Relaxed structures: MgGeP2

Hydrostatic pressure was applied to MgGeP2. The atoms and the lattice relaxed at each pressure.

MgGeP2 (I-42d), relaxed in PBEsol (GPAW):
{"group": "I-42d", "cell": {"a": 5.772, "c": 10.574}, "sites": [["Ge", "4b", 0, 0, 0.5], ["Mg", "4a", 0, 0, 0], ["P", "8d", 0.2208, 0.75, 0.625]]}

MgGeP2 (I-42d), relaxed in MS2 (VASP):
{"group": "I-42d", "cell": {"a": 5.751, "c": 10.668}, "sites": [["Ge", "4b", 0, 0, 0.5], ["Mg", "4a", 0, 0, 0], ["P", "8d", 0.2211, 0.75, 0.625]]}

MgGeP2 (I-42d), relaxed in OFR2 (VASP):
{"group": "I-42d", "cell": {"a": 5.738, "c": 10.597}, "sites": [["Ge", "4b", 0, 0, 0.5], ["Mg", "4a", 0, 0, 0], ["P", "8d", 0.2216, 0.75, 0.625]]}

MgGeP2 (I-42d), at 1.5 GPa, relaxed in HSE06 (VASP):
{"group": "I-42d", "cell": {"a": 5.723, "c": 10.514}, "sites": [["Ge", "4b", 0, 0, 0.5], ["Mg", "4a", 0, 0, 0], ["P", "8d", 0.22, 0.75, 0.625]]}

MgGeP2 (I-42d), at 1.5 GPa, relaxed in PBEsol (GPAW):
{"group": "I-42d", "cell": {"a": 5.743, "c": 10.461}, "sites": [["Ge", "4b", 0, 0, 0.5], ["Mg", "4a", 0, 0, 0], ["P", "8d", 0.2214, 0.75, 0.625]]}

MgGeP2 (I-42d), at 1.5 GPa, relaxed in r2SCAN (VASP):
{"group": "I-42d", "cell": {"a": 5.726, "c": 10.518}, "sites": [["Ge", "4b", 0, 0, 0.5], ["Mg", "4a", 0, 0, 0], ["P", "8d", 0.2205, 0.75, 0.625]]}

MgGeP2 (I-42d), at 1.5 GPa, relaxed in LDA (VASP):
{"group": "I-42d", "cell": {"a": 5.694, "c": 10.39}, "sites": [["Ge", "4b", 0, 0, 0.5], ["Mg", "4a", 0, 0, 0], ["P", "8d", 0.2213, 0.75, 0.625]]}

MgGeP2 (I-42d), at 1.5 GPa, relaxed in MS2 (VASP):
{"group": "I-42d", "cell": {"a": 5.72, "c": 10.574}, "sites": [["Ge", "4b", 0, 0, 0.5], ["Mg", "4a", 0, 0, 0], ["P", "8d", 0.2217, 0.75, 0.625]]}

MgGeP2 (I-42d), at 1.5 GPa, relaxed in OFR2 (VASP):
{"group": "I-42d", "cell": {"a": 5.711, "c": 10.493}, "sites": [["Ge", "4b", 0, 0, 0.5], ["Mg", "4a", 0, 0, 0], ["P", "8d", 0.2221, 0.75, 0.625]]}

MgGeP2 (I-42d), at 3 GPa, relaxed in HSE06 (VASP):
{"group": "I-42d", "cell": {"a": 5.696, "c": 10.419}, "sites": [["Ge", "4b", 0, 0, 0.5], ["Mg", "4a", 0, 0, 0], ["P", "8d", 0.2205, 0.75, 0.625]]}

MgGeP2 (I-42d), at 3 GPa, relaxed in PBEsol (GPAW):
{"group": "I-42d", "cell": {"a": 5.719, "c": 10.346}, "sites": [["Ge", "4b", 0, 0, 0.5], ["Mg", "4a", 0, 0, 0], ["P", "8d", 0.2221, 0.75, 0.625]]}

MgGeP2 (I-42d), at 3 GPa, relaxed in r2SCAN (VASP):
{"group": "I-42d", "cell": {"a": 5.699, "c": 10.422}, "sites": [["Ge", "4b", 0, 0, 0.5], ["Mg", "4a", 0, 0, 0], ["P", "8d", 0.221, 0.75, 0.625]]}

MgGeP2 (I-42d), at 3 GPa, relaxed in LDA (VASP):
{"group": "I-42d", "cell": {"a": 5.672, "c": 10.278}, "sites": [["Ge", "4b", 0, 0, 0.5], ["Mg", "4a", 0, 0, 0], ["P", "8d", 0.2218, 0.75, 0.625]]}

MgGeP2 (I-42d), at 3 GPa, relaxed in MS2 (VASP):
{"group": "I-42d", "cell": {"a": 5.693, "c": 10.482}, "sites": [["Ge", "4b", 0, 0, 0.5], ["Mg", "4a", 0, 0, 0], ["P", "8d", 0.2223, 0.75, 0.625]]}

MgGeP2 (I-42d), at 3 GPa, relaxed in OFR2 (VASP):
{"group": "I-42d", "cell": {"a": 5.684, "c": 10.386}, "sites": [["Ge", "4b", 0, 0, 0.5], ["Mg", "4a", 0, 0, 0], ["P", "8d", 0.2226, 0.75, 0.625]]}

MgGeP2 (I-42d), at 4.5 GPa, relaxed in HSE06 (VASP):
{"group": "I-42d", "cell": {"a": 5.673, "c": 10.325}, "sites": [["Ge", "4b", 0, 0, 0.5], ["Mg", "4a", 0, 0, 0], ["P", "8d", 0.2211, 0.75, 0.625]]}

MgGeP2 (I-42d), at 4.5 GPa, relaxed in PBEsol (GPAW):
{"group": "I-42d", "cell": {"a": 5.701, "c": 10.224}, "sites": [["Ge", "4b", 0, 0, 0.5], ["Mg", "4a", 0, 0, 0], ["P", "8d", 0.2226, 0.75, 0.625]]}

MgGeP2 (I-42d), at 4.5 GPa, relaxed in r2SCAN (VASP):
{"group": "I-42d", "cell": {"a": 5.676, "c": 10.325}, "sites": [["Ge", "4b", 0, 0, 0.5], ["Mg", "4a", 0, 0, 0], ["P", "8d", 0.2215, 0.75, 0.625]]}

MgGeP2 (I-42d), at 4.5 GPa, relaxed in LDA (VASP):
{"group": "I-42d", "cell": {"a": 5.654, "c": 10.163}, "sites": [["Ge", "4b", 0, 0, 0.5], ["Mg", "4a", 0, 0, 0], ["P", "8d", 0.2223, 0.75, 0.625]]}

MgGeP2 (I-42d), at 4.5 GPa, relaxed in MS2 (VASP):
{"group": "I-42d", "cell": {"a": 5.669, "c": 10.391}, "sites": [["Ge", "4b", 0, 0, 0.5], ["Mg", "4a", 0, 0, 0], ["P", "8d", 0.2228, 0.75, 0.625]]}

MgGeP2 (I-42d), at 4.5 GPa, relaxed in OFR2 (VASP):
{"group": "I-42d", "cell": {"a": 5.661, "c": 10.28}, "sites": [["Ge", "4b", 0, 0, 0.5], ["Mg", "4a", 0, 0, 0], ["P", "8d", 0.2231, 0.75, 0.625]]}

MgGeP2 (I-42d), at 6 GPa, relaxed in HSE06 (VASP):
{"group": "I-42d", "cell": {"a": 5.654, "c": 10.228}, "sites": [["Ge", "4b", 0, 0, 0.5], ["Mg", "4a", 0, 0, 0], ["P", "8d", 0.2215, 0.75, 0.625]]}

MgGeP2 (I-42d), at 6 GPa, relaxed in PBEsol (GPAW):
{"group": "I-42d", "cell": {"a": 5.689, "c": 10.087}, "sites": [["Ge", "4b", 0, 0, 0.5], ["Mg", "4a", 0, 0, 0], ["P", "8d", 0.223, 0.75, 0.625]]}

MgGeP2 (I-42d), at 6 GPa, relaxed in r2SCAN (VASP):
{"group": "I-42d", "cell": {"a": 5.656, "c": 10.23}, "sites": [["Ge", "4b", 0, 0, 0.5], ["Mg", "4a", 0, 0, 0], ["P", "8d", 0.2219, 0.75, 0.625]]}

MgGeP2 (I-42d), at 6 GPa, relaxed in LDA (VASP):
{"group": "I-42d", "cell": {"a": 5.642, "c": 10.036}, "sites": [["Ge", "4b", 0, 0, 0.5], ["Mg", "4a", 0, 0, 0], ["P", "8d", 0.2226, 0.75, 0.625]]}

MgGeP2 (I-42d), at 6 GPa, relaxed in MS2 (VASP):
{"group": "I-42d", "cell": {"a": 5.649, "c": 10.299}, "sites": [["Ge", "4b", 0, 0, 0.5], ["Mg", "4a", 0, 0, 0], ["P", "8d", 0.2233, 0.75, 0.625]]}

MgGeP2 (I-42d), at 6 GPa, relaxed in OFR2 (VASP):
{"group": "I-42d", "cell": {"a": 5.642, "c": 10.173}, "sites": [["Ge", "4b", 0, 0, 0.5], ["Mg", "4a", 0, 0, 0], ["P", "8d", 0.2235, 0.75, 0.625]]}
